Trigonal Sn2PtTe3S2Se from first principles

This crystal was modelled from Sn2PtS5Se (P3m1; itself made from SnS2 by substitution) by replacing 60% of the S by Te in an ordered pattern.

The geometry is from PBE+D3(BJ) (GPAW, 550 eV cutoff) under symmetry constraints. Single-point runs followed with r2SCAN (VASP).

Computing times, on virtual CPUs of a shared server
Method | k-points | One run
PBE+D3(BJ) (GPAW) | 10×10×2 | 3.1 min on 2 CPUs
r2SCAN (VASP) | 10×10×2 | not given
HSEsol (VASP) | 6×6×1 | not given
One run is the wall time to compute the 9-atom cell from scratch, at fixed geometry with those k-points, plus any analysis of its bands, orbitals and charges, which differs between methods.

The density of states is a broadened average over interpolated bands, and can be 20% or more from the value at the Fermi level itself. The formation energy's elemental references include the S8 molecule.

Trigonal, P3m1 (No. 156), with a = 3.929 Å, c = 16.415 Å
Te 1b (1/3, 2/3, 0.1233), 1b (1/3, 2/3, 0.4146), 1b (1/3, 2/3, 0.7487)
S 1c (2/3, 1/3, 0.2651), 1c (2/3, 1/3, 0.5489)
Se 1c (2/3, 1/3, 0.9151)
Sn 1a (0, 0, 0.0125), 1a (0, 0, 0.6393)
Pt 1a (0, 0, 0.3325)

Property | PBE+D3(BJ) | r2SCAN
Formation energy (eV/atom) | −0.278 | n/a
Volume per atom (Å³) | 24.38 | n/a
Density of states within 0.4 eV of E_F (states/eV per atom) | 0.37 | 0.30

It has no band gap in PBE+D3(BJ).

Its PBE+D3(BJ) energy of mixing from Sn2PtS5Se and Sn2PtTe5Se in the P3m1 structure is +66 meV/atom.